Relaxed structures: LaAu2Zn2

In LaAu2Zn2, every Zn atom was replaced by Li, Cu, Cd or Hg. Each began in the structure of LaAu2Zn2, and the atoms and the lattice relaxed within its symmetry.

LaAu2Zn2 (I4/mmm), relaxed in r2SCAN (our DFT code):
{"group": "I4/mmm", "cell": {"a": 4.153, "c": 12.094}, "sites": [["Au", "4e", 0, 0, 0.3832], ["La", "2a", 0, 0, 0], ["Zn", "4d", 0, 0.5, 0.25]]}

LaAu2Zn2 (I4/mmm), relaxed in PBEsol (our DFT code):
{"group": "I4/mmm", "cell": {"a": 4.077, "c": 12.188}, "sites": [["Au", "4e", 0, 0, 0.3858], ["La", "2a", 0, 0, 0], ["Zn", "4d", 0, 0.5, 0.25]]}

LaAu2Zn2 (I4/mmm), relaxed in GAM (VASP):
{"group": "I4/mmm", "cell": {"a": 4.211, "c": 12.901}, "sites": [["Au", "4e", 0, 0, 0.3891], ["La", "2a", 0, 0, 0], ["Zn", "4d", 0, 0.5, 0.25]]}

LaAu2Zn2 (I4/mmm), relaxed in MS2 (VASP):
{"group": "I4/mmm", "cell": {"a": 4.087, "c": 12.107}, "sites": [["Au", "4e", 0, 0, 0.3852], ["La", "2a", 0, 0, 0], ["Zn", "4d", 0, 0.5, 0.25]]}

LaAu2Zn2 (I4/mmm), relaxed in HSE06 (our DFT code):
{"group": "I4/mmm", "cell": {"a": 4.193, "c": 12.086}, "sites": [["Au", "4e", 0, 0, 0.3844], ["La", "2a", 0, 0, 0], ["Zn", "4d", 0, 0.5, 0.25]]}

LaAu2Zn2 (I4/mmm), relaxed in AM05 (SIESTA):
{"group": "I4/mmm", "cell": {"a": 4.032, "c": 12.25}, "sites": [["Au", "4e", 0, 0, 0.3873], ["La", "2a", 0, 0, 0], ["Zn", "4d", 0, 0.5, 0.25]]}

LaAu2Li2 (I4/mmm), relaxed in PBEsol (our DFT code):
{"group": "I4/mmm", "cell": {"a": 3.958, "c": 13.112}, "sites": [["Au", "4e", 0, 0, 0.3906], ["La", "2a", 0, 0, 0], ["Li", "4d", 0, 0.5, 0.25]]}

LaAu2Li2 (I4/mmm), relaxed in GAM (VASP):
{"group": "I4/mmm", "cell": {"a": 4.134, "c": 13.556}, "sites": [["Au", "4e", 0, 0, 0.3854], ["La", "2a", 0, 0, 0], ["Li", "4d", 0, 0.5, 0.25]]}

LaAu2Li2 (I4/mmm), relaxed in HSE06 (our DFT code):
{"group": "I4/mmm", "cell": {"a": 3.991, "c": 13.456}, "sites": [["Au", "4e", 0, 0, 0.3907], ["La", "2a", 0, 0, 0], ["Li", "4d", 0, 0.5, 0.25]]}

LaAu2Li2 (I4/mmm), relaxed in AM05 (SIESTA):
{"group": "I4/mmm", "cell": {"a": 3.971, "c": 12.838}, "sites": [["Au", "4e", 0, 0, 0.3889], ["La", "2a", 0, 0, 0], ["Li", "4d", 0, 0.5, 0.25]]}

LaAu2Cu2 (I4/mmm), relaxed in r2SCAN (our DFT code):
{"group": "I4/mmm", "cell": {"a": 4.092, "c": 11.817}, "sites": [["Au", "4e", 0, 0, 0.3822], ["Cu", "4d", 0, 0.5, 0.25], ["La", "2a", 0, 0, 0]]}

LaAu2Cu2 (I4/mmm), relaxed in GAM (VASP) (doubtful: it relaxed to a cell whose proportions differ from the given one's by over 8%):
{"group": "I4/mmm", "cell": {"a": 4.11, "c": 12.874}, "sites": [["Au", "4e", 0, 0, 0.387], ["Cu", "4d", 0, 0.5, 0.25], ["La", "2a", 0, 0, 0]]}

LaAu2Cu2 (I4/mmm), relaxed in HSE06 (our DFT code):
{"group": "I4/mmm", "cell": {"a": 4.117, "c": 11.91}, "sites": [["Au", "4e", 0, 0, 0.3837], ["Cu", "4d", 0, 0.5, 0.25], ["La", "2a", 0, 0, 0]]}

LaAu2Cu2 (I4/mmm), relaxed in AM05 (SIESTA):
{"group": "I4/mmm", "cell": {"a": 3.971, "c": 12.063}, "sites": [["Au", "4e", 0, 0, 0.3858], ["Cu", "4d", 0, 0.5, 0.25], ["La", "2a", 0, 0, 0]]}

LaAu2Cd2 (I4/mmm), relaxed in r2SCAN (our DFT code):
{"group": "I4/mmm", "cell": {"a": 4.222, "c": 13.168}, "sites": [["Au", "4e", 0, 0, 0.396], ["Cd", "4d", 0, 0.5, 0.25], ["La", "2a", 0, 0, 0]]}

LaAu2Cd2 (I4/mmm), relaxed in GAM (VASP):
{"group": "I4/mmm", "cell": {"a": 4.357, "c": 13.725}, "sites": [["Au", "4e", 0, 0, 0.3988], ["Cd", "4d", 0, 0.5, 0.25], ["La", "2a", 0, 0, 0]]}

LaAu2Cd2 (I4/mmm), relaxed in HSE06 (our DFT code):
{"group": "I4/mmm", "cell": {"a": 4.204, "c": 13.4}, "sites": [["Au", "4e", 0, 0, 0.3975], ["Cd", "4d", 0, 0.5, 0.25], ["La", "2a", 0, 0, 0]]}

LaAu2Cd2 (I4/mmm), relaxed in AM05 (SIESTA):
{"group": "I4/mmm", "cell": {"a": 4.15, "c": 13.053}, "sites": [["Au", "4e", 0, 0, 0.3968], ["Cd", "4d", 0, 0.5, 0.25], ["La", "2a", 0, 0, 0]]}

LaAu2Hg2 (I4/mmm), relaxed in PBEsol (our DFT code):
{"group": "I4/mmm", "cell": {"a": 4.199, "c": 13.1}, "sites": [["Au", "4e", 0, 0, 0.3986], ["Hg", "4d", 0, 0.5, 0.25], ["La", "2a", 0, 0, 0]]}

LaAu2Hg2 (I4/mmm), relaxed in GAM (VASP):
{"group": "I4/mmm", "cell": {"a": 4.426, "c": 13.915}, "sites": [["Au", "4e", 0, 0, 0.4007], ["Hg", "4d", 0, 0.5, 0.25], ["La", "2a", 0, 0, 0]]}

LaAu2Hg2 (I4/mmm), relaxed in MS2 (VASP):
{"group": "I4/mmm", "cell": {"a": 4.216, "c": 13.062}, "sites": [["Au", "4e", 0, 0, 0.3985], ["Hg", "4d", 0, 0.5, 0.25], ["La", "2a", 0, 0, 0]]}

LaAu2Hg2 (I4/mmm), relaxed in HSE06 (our DFT code):
{"group": "I4/mmm", "cell": {"a": 4.256, "c": 13.265}, "sites": [["Au", "4e", 0, 0, 0.3988], ["Hg", "4d", 0, 0.5, 0.25], ["La", "2a", 0, 0, 0]]}

LaAu2Hg2 (I4/mmm), relaxed in AM05 (SIESTA):
{"group": "I4/mmm", "cell": {"a": 4.165, "c": 12.874}, "sites": [["Au", "4e", 0, 0, 0.3974], ["Hg", "4d", 0, 0.5, 0.25], ["La", "2a", 0, 0, 0]]}

LaAu2Cd2 (I4/mmm), held on the lattice of LaAu2Zn2, relaxed in r2SCAN (our DFT code):
{"group": "I4/mmm", "cell": {"a": 4.154, "c": 12.093}, "sites": [["Au", "4e", 0, 0, 0.3932], ["Cd", "4d", 0, 0.5, 0.25], ["La", "2a", 0, 0, 0]]}

LaAu2Cd2 (I4/mmm), held on the lattice of LaAu2Zn2, relaxed in PBEsol (our DFT code):
{"group": "I4/mmm", "cell": {"a": 4.077, "c": 12.187}, "sites": [["Au", "4e", 0, 0, 0.3948], ["Cd", "4d", 0, 0.5, 0.25], ["La", "2a", 0, 0, 0]]}

LaAu2Cd2 (I4/mmm), held on the lattice of LaAu2Zn2, relaxed in GAM (VASP):
{"group": "I4/mmm", "cell": {"a": 4.211, "c": 12.9}, "sites": [["Au", "4e", 0, 0, 0.3974], ["Cd", "4d", 0, 0.5, 0.25], ["La", "2a", 0, 0, 0]]}

LaAu2Cd2 (I4/mmm), held on the lattice of LaAu2Zn2, relaxed in HSE06 (our DFT code):
{"group": "I4/mmm", "cell": {"a": 4.194, "c": 12.082}, "sites": [["Au", "4e", 0, 0, 0.393], ["Cd", "4d", 0, 0.5, 0.25], ["La", "2a", 0, 0, 0]]}

LaAu2Cd2 (I4/mmm), held on the lattice of LaAu2Zn2, relaxed in AM05 (SIESTA):
{"group": "I4/mmm", "cell": {"a": 4.032, "c": 12.249}, "sites": [["Au", "4e", 0, 0, 0.3955], ["Cd", "4d", 0, 0.5, 0.25], ["La", "2a", 0, 0, 0]]}
